Computed properties of CoCu (Amm2)

The starting structure is that of Co (P6_3/mmc), with 1/2 of the Co replaced by Cu in one ordered arrangement.

How was it computed?
We optimised the atoms and lattice with plane-wave PBEsol in VASP, keeping the symmetry. We then ran r2SCAN (VASP) on the result. For comparison we relaxed it with the machine-learned potential PET-OMat-S.

Computing times, on virtual CPUs of a shared Intel Xeon server
Method | k-points | One run
PBEsol (VASP) | 14×9×14 | 3.8 min on 8 CPUs
r2SCAN (VASP) | 14×9×14 | 12 min on 16 CPUs
PET-OMat-S | n/a | under 1 s on 1 CPU
One run is the wall time to compute the 6-atom cell from scratch, at fixed geometry with those k-points, plus any analysis of its bands, orbitals and charges, which differs between methods.

The density of states is a broadened average over interpolated bands, and can be 20% or more from the value at the Fermi level itself. The spins were started parallel, and another order may lie lower.

Where are the atoms?
The crystal is orthorhombic, Amm2 (No. 38), with a = 4.044 Å, b = 2.462 Å, c = 13.095 Å. Its sites are Co 2a (0, 0, 0.8879), 2b (1/2, 0, 0.4405), 2b (1/2, 0, 0.7840); Cu 2a (0, 0, 0.2220), 2a (0, 0, 0.5530), 2b (1/2, 0, 0.1125).

What does the calculation predict?
Formation energy (eV/atom): PBEsol gives 0.114, PET-OMat-S gives 0.108
Spin moment per atom (μB): PBEsol gives 0.78, r2SCAN gives 0.88
Volume per atom (Å³): PBEsol gives 10.87, PET-OMat-S gives 11.35
Bulk modulus (GPa): PET-OMat-S gives 167
Density of states at E_F (states/eV per atom): PBEsol gives 0.82, r2SCAN gives 0.61

It has no band gap in PBEsol, and the states at the Fermi level are mainly Co d.

What is known of its stability?
At 0 K, PET-OMat-S finds no imaginary vibration in a supercell of 48 atoms. In PBEsol it is unstable against its elements.